La2Pd2O7 (Fd-3m)

La2Pd2O7 was built from Y2Ni2O7 (Fd-3m) by replacing Y by La, then replacing Ni by Pd.

Method
The geometry is from HSE06 (our DFT code, 420 eV cutoff) under symmetry constraints. Values from r2SCAN (our DFT code), the machine-learned potential PET-MAD-S 1.6 and r2SCAN+rVV10 (our DFT code) follow a separate relaxation.

Computing times, on virtual CPUs of a shared AMD EPYC server
Method | k-points | One run
HSE06 (our DFT code) | 4×4×4 | 66 s on 4 CPUs
HSE06 (VASP) | 2×2×2 | not given
r2SCAN (our DFT code) | 4×4×4 | 44 s on 1 CPU
r2SCAN+rVV10 (our DFT code) | 4×4×4 | 27 s on 1 CPU
mTASK (VASP) | 4×4×4 | not given
HISS (our DFT code) | 2×2×2 | 75 s on 1 CPU
PET-MAD-S 1.6 | n/a | under 1 s on 1 CPU
One run is the wall time to compute the 22-atom cell from scratch, at fixed geometry with those k-points, plus any analysis of its bands, orbitals and charges, which differs between methods. Semilocal runs correct the energies, forces and stresses of HSE06 (VASP) for a coarse k-mesh, and a single run's time leaves them out.

Structure
{"space_group": "Fd-3m (No. 227, origin choice 1)", "abc_angstrom": [10.448, 10.448, 10.448], "angles": [90, 90, 90], "sites": [["O", "8a", 0, 0, 0], ["O", "48f", 0, 0, 0.2959], ["Pd", "16d", 0.125, 0.125, 0.625], ["La", "16c", 0.125, 0.125, 0.125]]}

La has 8 O at 2.26 to 2.57 Å; Pd has 6 O at 2.02 Å.

Properties
Property | HSE06 | r2SCAN | PET-MAD-S 1.6 | r2SCAN+rVV10
Band gap (eV) | 2.08 | 0.80 | n/a | 0.81
Formation energy (eV/atom) | −1.835 | −2.022 | n/a | −2.074
Volume per atom (Å³) | 12.96 | 13.19 | 13.17 | 13.07
Bulk modulus (GPa) | n/a | n/a | 177 | n/a
Harmonic-mean electron mass (m_e) | n/a | 1.025 | n/a | 1.020
Harmonic-mean hole mass (m_e) | n/a | 1.75 | n/a | 1.73

In HSE06 the gap is indirect; the valence edge is mainly O p and Pd d; the conduction edge is mainly Pd d and O p. The hybrid HISS in our DFT code disagrees on the band gap, giving 2.89 eV.

Stability
At 0 K, PBEsol in our DFT code finds no imaginary vibration at the zone centre.